Relaxed structures: Zr5Al2C3

One point defect at a time was put into Zr5Al2C3: C vacancy (site 2 of 2); Al-on-Zr antisite (site 1 of 3); Al-on-Zr antisite (site 2 of 3). The perfect cell has 30 atoms. Its lattice was held, and the atoms relaxed.

A neutral Al-on-Zr antisite (site 1 of 3) in Zr5Al2C3 (R-3m), 30-atom cell, relaxed in PBEsol:
{"group": "C2/m", "cell": {"a": 5.718, "b": 9.903, "c": 17.25, "beta": 96.34}, "sites": [["Al", "2d", 0, 0.5, 0.5], ["Al", "4i", 0.0957, 0.5, 0.7881], ["Al", "8j", 0.0961, 0.1664, 0.7877], ["C", "2a", 0, 0, 0], ["C", "4g", 0, 0.3333, 0], ["C", "4i", 0.1417, 0, 0.4201], ["C", "8j", 0.1392, 0.3341, 0.4201], ["Zr", "4h", 0, 0.1667, 0.5], ["Zr", "4i", 0.1911, 0.5, 0.0733], ["Zr", "4i", 0.2184, 0, 0.6472], ["Zr", "8j", 0.1911, 0.1667, 0.0733], ["Zr", "8j", 0.2142, 0.3347, 0.6472]]}

A neutral Al-on-Zr antisite (site 2 of 3) in Zr5Al2C3 (R-3m), 30-atom cell, relaxed in PBEsol:
30
Lattice="4.9515 -2.8588 0 4.9515 2.8588 0 -1.6505 0.9529 17.144" pbc="T T T"
C 4.952 -2.85 0.01
C 3.293 -0.005 0.01
C 6.609 -0.004 0.009
Zr 4.952 0.953 1.248
Zr 3.301 -1.906 1.282
Zr 1.651 0.953 1.282
Al 4.951 -0.873 3.625
Al 3.37 1.866 3.625
Al 6.533 1.866 3.625
Zr 3.301 -1.906 5.984
Zr 1.651 0.953 5.984
Al 4.952 0.953 6.178
C 0 0.008 7.135
C 3.295 -0.004 7.135
C 6.609 -0.004 7.134
Zr 4.951 -0.951 8.555
Zr 3.303 1.904 8.555
Zr 6.6 1.905 8.555
C 4.951 0.953 9.927
C 3.301 -1.906 9.953
C 1.65 0.952 9.953
Zr 3.303 0.002 11.14
Zr 6.6 0.001 11.138
Zr 4.951 2.856 11.14
Al 4.959 -0.947 13.52
Al 3.296 1.909 13.521
Al 6.601 1.897 13.52
Zr 0.001 0.001 15.901
Zr 3.301 -0.001 15.901
Zr 6.601 0.001 15.903
